Relaxed structures: BiSbS2F2

In BiSbS2F2, every Bi atom was replaced by Sc, As or La. Each began in the structure of BiSbS2F2, and the atoms and the lattice relaxed within its symmetry.

BiSbS2F2 (Pmn21), relaxed in r2SCAN+rVV10 (our DFT code):
{"group": "Pmn2_1", "cell": {"a": 3.849, "b": 6.758, "c": 8.594}, "sites": [["Bi", "2a", 0, 0.4975, 0.5844], ["F", "2a", 0, 0.3935, 0.9491], ["F", "2a", 0, 0.8935, 0.5429], ["S", "2a", 0, 0.2763, 0.327], ["S", "2a", 0, 0.7776, 0.1711], ["Sb", "2a", 0, 0.9722, 0.9256]]}

BiSbS2F2 (Pmn21), relaxed in optB88-vdW (SIESTA):
{"group": "Pmn2_1", "cell": {"a": 3.923, "b": 6.756, "c": 8.538}, "sites": [["Bi", "2a", 0, 0.5003, 0.5929], ["F", "2a", 0, 0.3877, 0.946], ["F", "2a", 0, 0.8857, 0.5454], ["S", "2a", 0, 0.2759, 0.3239], ["S", "2a", 0, 0.7835, 0.1749], ["Sb", "2a", 0, 0.9873, 0.9169]]}

ScSbS2F2 (Pmn21), relaxed in rVV10 (our DFT code):
{"group": "Pmn2_1", "cell": {"a": 3.63, "b": 6.966, "c": 9.736}, "sites": [["F", "2a", 0, 0.4526, 0.9108], ["F", "2a", 0, 0.7327, 0.5876], ["S", "2a", 0, 0.17, 0.3426], ["S", "2a", 0, 0.7016, 0.1586], ["Sb", "2a", 0, 0.9766, 0.9948], ["Sc", "2a", 0, 0.4798, 0.5056]]}

ScSbS2F2 (Pmn21), relaxed in r2SCAN+rVV10 (our DFT code):
{"group": "Pmn2_1", "cell": {"a": 3.569, "b": 7.072, "c": 9.651}, "sites": [["F", "2a", 0, 0.4623, 0.9091], ["F", "2a", 0, 0.7168, 0.5908], ["S", "2a", 0, 0.168, 0.3429], ["S", "2a", 0, 0.7071, 0.1575], ["Sb", "2a", 0, 0.9711, 0.9942], ["Sc", "2a", 0, 0.4761, 0.5055]]}

ScSbS2F2 (Pmn21), relaxed in SCAN+rVV10 (VASP):
{"group": "Pmn2_1", "cell": {"a": 3.583, "b": 6.908, "c": 9.683}, "sites": [["F", "2a", 0, 0.4516, 0.912], ["F", "2a", 0, 0.735, 0.5871], ["S", "2a", 0, 0.1729, 0.3431], ["S", "2a", 0, 0.7035, 0.1579], ["Sb", "2a", 0, 0.9747, 0.9931], ["Sc", "2a", 0, 0.4801, 0.5068]]}

ScSbS2F2 (Pmn21), relaxed in HSE06+D3(BJ) (our DFT code):
{"group": "Pmn2_1", "cell": {"a": 3.539, "b": 7.1, "c": 9.42}, "sites": [["F", "2a", 0, 0.4745, 0.9049], ["F", "2a", 0, 0.7076, 0.5903], ["S", "2a", 0, 0.1593, 0.3428], ["S", "2a", 0, 0.7148, 0.1602], ["Sb", "2a", 0, 0.9789, 0.9962], ["Sc", "2a", 0, 0.4672, 0.5056]]}

ScSbS2F2 (Pmn21), relaxed in optB88-vdW (SIESTA):
{"group": "Pmn2_1", "cell": {"a": 3.625, "b": 6.879, "c": 9.608}, "sites": [["F", "2a", 0, 0.4534, 0.9153], ["F", "2a", 0, 0.7367, 0.5885], ["S", "2a", 0, 0.1808, 0.3363], ["S", "2a", 0, 0.7115, 0.1626], ["Sb", "2a", 0, 0.9843, 0.9854], ["Sc", "2a", 0, 0.4754, 0.5119]]}

SbAsS2F2 (Pmn21), unstable to distortion according to a learned potential, relaxed in rVV10 (our DFT code):
{"group": "Pmn2_1", "cell": {"a": 3.724, "b": 6.701, "c": 8.764}, "sites": [["As", "2a", 0, 0.4581, 0.5601], ["F", "2a", 0, 0.3857, 0.9587], ["F", "2a", 0, 0.9036, 0.5581], ["S", "2a", 0, 0.2828, 0.3321], ["S", "2a", 0, 0.7618, 0.1646], ["Sb", "2a", 0, 0.9916, 0.9264]]}

SbAsS2F2 (Pmn21), unstable to distortion according to a learned potential, relaxed in r2SCAN+rVV10 (our DFT code):
{"group": "Pmn2_1", "cell": {"a": 3.644, "b": 6.673, "c": 8.637}, "sites": [["As", "2a", 0, 0.4557, 0.5605], ["F", "2a", 0, 0.3942, 0.9584], ["F", "2a", 0, 0.907, 0.5567], ["S", "2a", 0, 0.283, 0.3333], ["S", "2a", 0, 0.7629, 0.1641], ["Sb", "2a", 0, 0.9868, 0.9271]]}

SbAsS2F2 (Pmn21), unstable to distortion according to a learned potential, relaxed in SCAN+rVV10 (VASP):
{"group": "Pmn2_1", "cell": {"a": 3.644, "b": 6.637, "c": 8.596}, "sites": [["As", "2a", 0, 0.4554, 0.5614], ["F", "2a", 0, 0.3917, 0.9589], ["F", "2a", 0, 0.9055, 0.5565], ["S", "2a", 0, 0.2825, 0.3324], ["S", "2a", 0, 0.7644, 0.165], ["Sb", "2a", 0, 0.9906, 0.9257]]}

SbAsS2F2 (Pmn21), unstable to distortion according to a learned potential, relaxed in HSE06+D3(BJ) (our DFT code):
{"group": "Pmn2_1", "cell": {"a": 3.603, "b": 6.655, "c": 8.488}, "sites": [["As", "2a", 0, 0.4571, 0.5626], ["F", "2a", 0, 0.3981, 0.9581], ["F", "2a", 0, 0.9091, 0.5582], ["S", "2a", 0, 0.2845, 0.3324], ["S", "2a", 0, 0.7623, 0.1643], ["Sb", "2a", 0, 0.9835, 0.9244]]}

SbAsS2F2 (Pmn21), unstable to distortion according to a learned potential, relaxed in optB88-vdW (SIESTA):
{"group": "Pmn2_1", "cell": {"a": 3.729, "b": 6.649, "c": 8.57}, "sites": [["As", "2a", 0, 0.4639, 0.5651], ["F", "2a", 0, 0.3841, 0.9569], ["F", "2a", 0, 0.9021, 0.5609], ["S", "2a", 0, 0.2848, 0.3281], ["S", "2a", 0, 0.7627, 0.169], ["Sb", "2a", 0, 0.996, 0.92]]}

LaSbS2F2 (Pmn21), relaxed in rVV10 (our DFT code):
{"group": "Pmn2_1", "cell": {"a": 4.004, "b": 7.01, "c": 8.446}, "sites": [["F", "2a", 0, 0.4165, 0.9363], ["F", "2a", 0, 0.8684, 0.545], ["La", "2a", 0, 0.5284, 0.5943], ["S", "2a", 0, 0.2648, 0.3192], ["S", "2a", 0, 0.7751, 0.1759], ["Sb", "2a", 0, 0.9608, 0.9293]]}

LaSbS2F2 (Pmn21), relaxed in r2SCAN+rVV10 (our DFT code):
{"group": "Pmn2_1", "cell": {"a": 3.961, "b": 6.937, "c": 8.32}, "sites": [["F", "2a", 0, 0.4169, 0.9344], ["F", "2a", 0, 0.8729, 0.5466], ["La", "2a", 0, 0.5301, 0.5935], ["S", "2a", 0, 0.2621, 0.3192], ["S", "2a", 0, 0.7733, 0.1755], ["Sb", "2a", 0, 0.959, 0.9308]]}

LaSbS2F2 (Pmn21), relaxed in SCAN+rVV10 (VASP):
{"group": "Pmn2_1", "cell": {"a": 3.954, "b": 6.922, "c": 8.331}, "sites": [["F", "2a", 0, 0.4168, 0.9359], ["F", "2a", 0, 0.8701, 0.5455], ["La", "2a", 0, 0.5295, 0.5936], ["S", "2a", 0, 0.262, 0.3198], ["S", "2a", 0, 0.775, 0.1756], ["Sb", "2a", 0, 0.9614, 0.9297]]}

LaSbS2F2 (Pmn21), relaxed in HSE06+D3(BJ) (our DFT code):
{"group": "Pmn2_1", "cell": {"a": 3.919, "b": 6.862, "c": 8.182}, "sites": [["F", "2a", 0, 0.4199, 0.9328], ["F", "2a", 0, 0.87, 0.547], ["La", "2a", 0, 0.5254, 0.5983], ["S", "2a", 0, 0.2605, 0.32], ["S", "2a", 0, 0.779, 0.1757], ["Sb", "2a", 0, 0.9647, 0.9262]]}

LaSbS2F2 (Pmn21), relaxed in optB88-vdW (SIESTA):
{"group": "Pmn2_1", "cell": {"a": 4.006, "b": 6.971, "c": 8.244}, "sites": [["F", "2a", 0, 0.4224, 0.9329], ["F", "2a", 0, 0.8644, 0.5478], ["La", "2a", 0, 0.5226, 0.5988], ["S", "2a", 0, 0.2614, 0.3186], ["S", "2a", 0, 0.781, 0.1804], ["Sb", "2a", 0, 0.9748, 0.9214]]}
